Na3GaTe4 (I-42m)

This crystal was modelled from Ag3GaTe4 (I-42m) by replacing Ag by Na.

Method
Our DFT code relaxed the cell in r2SCAN, with our DFT code's soft PAW datasets, plane waves to 500 eV, Gaussian smearing of 0.1 eV. A copy was also relaxed with the hybrid HSE06 (our DFT code), PBEsol (our DFT code) and the machine-learned potential PET-OMat-S.

Computing times, on virtual CPUs of a shared AMD EPYC server
Method | k-points | One run
r2SCAN (our DFT code) | 8×8×8 | 2.3 min on 1 CPU
PBEsol (our DFT code) | 8×8×8 | 1.6 min on 1 CPU
MS1 (VASP) | 8×8×8 | not given
HSE06 (our DFT code) | 7×7×7 | 53 s on 16 CPUs
PET-OMat-S | n/a | under 1 s on 1 CPU
One run is the wall time to compute the 8-atom cell from scratch, at fixed geometry with those k-points, plus any analysis of its bands, orbitals and charges, which differs between methods.

The cell's proportions changed by 31% as it relaxed. A machine-learned potential finds that this structure, once disturbed, distorts and gains at least 181 meV per atom. HSE06 tends to make a metal's bands too wide and its moments too large, so a GGA is often nearer to measurement. The density of states is a broadened average over interpolated bands, and can be 20% or more from the value at the Fermi level itself.

Structure
The crystal is tetragonal (I-42m). Its primitive cell in extended XYZ format, in Å:
8
Lattice="-3.0928 3.0928 7.8428 3.0928 -3.0928 7.8428 3.0928 3.0928 -7.8428" pbc="T T T"
Ga 0 0 7.843
Na 0 0 0
Na 3.093 0 3.921
Na 0 3.093 3.921
Te 1.38 -1.38 6.104
Te 1.713 1.713 1.739
Te -1.38 1.38 6.104
Te 1.38 1.38 9.582

Properties
Property | r2SCAN | HSE06 | PBEsol | PET-OMat-S
Formation energy (eV/atom) | −0.520 | −0.448 | −0.340 | −0.423
Volume per atom (Å³) | 37.51 | 37.42 | 35.96 | 39.95
Density of states at E_F (states/eV per atom) | 1.08 | 0.67 | 0.90 | n/a
Highest phonon at Γ (cm⁻¹) | n/a | n/a | 213 | 202

It has no band gap in r2SCAN, and the states at the Fermi level are mainly Te p. It has none in HSE06 either.

Stability
At 0 K, r2SCAN finds a vibration that is very soft or unstable.